Crystal record: Cu2NiCo (P4/mmm)

This crystal was built from Ni3Sn (Pm-3m) by replacing Sn by Co, then replacing 66.7% of the Ni by Cu in an ordered pattern.

Our DFT code relaxed the cell in r2SCAN, with our DFT code's soft PAW datasets, plane waves to 500 eV, Gaussian smearing of 0.1 eV. That geometry also served for PBEsol+SOC (VASP). A copy was also relaxed with the hybrid HSE06 (our DFT code) and PBEsol (our DFT code).

Computing times, on virtual CPUs of a shared Intel Xeon server
Method | k-points | One run
r2SCAN (our DFT code) | 11×11×11 | 2 min on 1 CPU
r2SCAN (VASP) | 11×11×11 | not given
PBEsol (our DFT code) | 11×11×11 | 73 s on 1 CPU
PBEsol+SOC (VASP) | 11×11×11 | not given
r2SCAN (our DFT code, second run) | 11×11×11 | 81 s on 1 CPU
r2SCAN-L (VASP) | 11×11×11 | not given
HSE06 (our DFT code) | 9×9×9 | 94 s on 8 CPUs
RPA@PBEsol (VASP) | n/a | not given
One run is the wall time to compute the 4-atom cell from scratch, at fixed geometry with those k-points, plus any analysis of its bands, orbitals and charges, which differs between methods. The RPA's time for a cell covers about twenty starts of its program, on the primitive cell and several k-meshes, which count as one run.

r2SCAN tends to overstate a metal's moments. HSE06 tends to make a metal's bands too wide and its moments too large, so a GGA is often nearer to measurement. The density of states is a broadened average over interpolated bands, and can be 20% or more from the value at the Fermi level itself. The spins were started parallel, and another order may lie lower.

Tetragonal, P4/mmm (No. 123), with a = 3.467 Å, c = 3.742 Å
Ni 1c (1/2, 1/2, 0)
Cu 2e (0, 1/2, 1/2)
Co 1a (0, 0, 0)

At 0 K, r2SCAN finds no imaginary vibration at the zone centre. In r2SCAN it is unstable against its elements. The RPA's numerical error is about 5 meV per atom in a crystal with a clear gap and 15 in one without (40 in a magnetic metal), or at times three times that, so it doesn't resolve smaller differences. Its formation energies count from magnetic elements whose own energies can be 0.1 to 0.2 eV per atom off. In RPA@PBEsol (VASP), at the r2SCAN geometry and so with some strain energy, this crystal's formation energy from the elements is 0.119 eV/atom.

Formation energy (eV/atom): r2SCAN gives 0.137, HSE06 gives −0.022, PBEsol gives 0.161
Spin moment per atom (μB): r2SCAN gives 0.67, HSE06 gives 0.83, PBEsol gives 0.55, PBEsol+SOC gives 0.56
Volume per atom (Å³): r2SCAN gives 11.25, HSE06 gives 12.05, PBEsol gives 10.88
Bulk modulus (GPa): HSE06 gives 132, PBEsol gives 194
Density of states at E_F (states/eV per atom): r2SCAN gives 0.80, HSE06 gives 0.25, PBEsol gives 1.48, PBEsol+SOC gives 1.52
Shear modulus (GPa): PBEsol gives 67
Debye temperature from elasticity (K): PBEsol gives 405
Highest phonon at Γ (cm⁻¹): r2SCAN gives 276, HSE06 gives 264, PBEsol gives 285

It has no band gap in r2SCAN, and the states at the Fermi level are mainly Co d and Ni d. It has none in HSE06 either.